MoSiB4 (Immm)

This crystal was built from MoAlB4 (Immm) by replacing Al by Si.

Method
We optimised the atoms and lattice with plane-wave PBEsol, keeping the symmetry. For comparison we relaxed it with the hybrid HSE06.

Computing times, on virtual CPUs of a shared AMD EPYC server
Method | k-points | One run
PBEsol | 15×15×15 | 68 s on 1 CPU
r2SCAN | 15×15×15 | 97 s on 1 CPU
HSE06 | 12×12×12 | 29 s on 8 CPUs
One run is the wall time to compute the 6-atom cell from scratch, at fixed geometry with those k-points, plus any analysis of its bands, orbitals and charges, which differs between methods.

A machine-learned potential finds that this structure, once disturbed, distorts and gains at least 128 meV per atom. The plasma energy is the unscreened one, from the bands' slopes on the Fermi surface, which was sampled on a fine grid of its own, and not on the k-mesh. It is not the plasmon's energy, which is shifted by transitions between bands. Among metals that have been measured, Drude fits to optical data mostly come within 10% of such values for simple and noble metals. They are up to about 40% lower for transition metals and their compounds, and lower still for strongly correlated ones. The mean over directions is a root mean square. The product ρλ of resistivity and mean free path follows from the Fermi surface alone, which was sampled on a fine grid of its own, and not on the k-mesh. It assumes one mean free path λ for all electrons, and gives neither ρ nor λ by itself. The smaller it is, the less resistivity a thin film's or wire's surfaces add. As a guide to real films it is rough: among metals that have been measured, fits to resistivity against thickness match it for some, and are larger for most, at times tenfold. The mean over directions is a harmonic one. HSE06 tends to make a metal's bands too wide and its moments too large, so a GGA is often nearer to measurement.

Properties
Property | PBEsol | HSE06
Formation energy (eV/atom) | 0.027 | 0.119
Volume per atom (Å³) | 8.60 | 8.60
Drude plasma energy (mean over directions), in eV | 6.15 | n/a
Resistivity times mean free path, ρλ (mean over directions), in 10⁻¹⁶ Ω m² | 9.90 | n/a

It has no band gap in PBEsol, and the states at the Fermi level are mainly Mo d. It has none in HSE06 either.

Stability
At 0 K, PBEsol finds it unstable, with imaginary vibration at the zone centre (down to 146i cm⁻¹). In PBEsol it is unstable against its elements.

Structure
The crystal is orthorhombic (Immm). Its primitive cell in POSCAR format:
MoSiB4
1.0
-1.4687 2.6524 3.3125
1.4687 -2.6524 3.3125
1.4687 2.6524 -3.3125
B Si Mo
4 1 1
Direct
0.5778 0.2387 0.3391
0.4222 0.7613 0.6609
0.8996 0.2387 0.6609
0.1004 0.7613 0.3391
0.5 0.5 0
0 0 0